Crystal record: Ce2Cu3Zn (Cm)

The starting structure is that of CeCu2 (Imma), with 1/4 of the Cu replaced by Zn in one ordered arrangement.

VASP relaxed the cell in PBEsol, with PBE PAW potentials (Cu, Zn, Ce), a 500 eV cutoff, Gaussian smearing of 0.1 eV. That geometry also served for r2SCAN+D3(BJ) (GPAW). A copy was also relaxed with the machine-learned potential MACE-MPA-0.

Computing times, on virtual CPUs of a shared server
Method | k-points | One run
PBEsol (VASP) | 10×10×8 | not given
r2SCAN+D3(BJ) (GPAW) | 10×10×8 | 14 min on 8 CPUs
MACE-MPA-0 | n/a | under 1 s on 1 CPU
One run is the wall time to compute the 6-atom cell from scratch, at fixed geometry with those k-points, plus any analysis of its bands, orbitals and charges, which differs between methods.

The density of states is a broadened average over interpolated bands, and can be 20% or more from the value at the Fermi level itself.

data_Ce2Cu3Zn
_symmetry_space_group_name_H-M 'Cm'
_symmetry_Int_Tables_number 8
_cell_length_a 9.786
_cell_length_b 4.413
_cell_length_c 6.301
_cell_angle_alpha 90
_cell_angle_beta 128.65
_cell_angle_gamma 90
loop_
_atom_site_label
_atom_site_fract_x
_atom_site_fract_y
_atom_site_fract_z
Cu1 0.3289 0 0.3034
Cu2 0.672 0 0.6972
Cu3 0.3375 0 0.8662
Zn1 0.6603 0 0.13
Ce1 0.0184 0 0.2907
Ce2 0.9829 0 0.7125

At 0 K, MACE-MPA-0 finds no imaginary vibration in a supercell of 48 atoms.

Formation energy (eV/atom): PBEsol gives −0.128, MACE-MPA-0 gives −0.187
Volume per atom (Å³): PBEsol gives 17.71, MACE-MPA-0 gives 19.39
Bulk modulus (GPa): MACE-MPA-0 gives 67
Density of states at E_F (states/eV per atom): PBEsol gives 1.39, r2SCAN+D3(BJ) gives 1.10

It has no band gap in PBEsol, and the states at the Fermi level are mainly Ce f.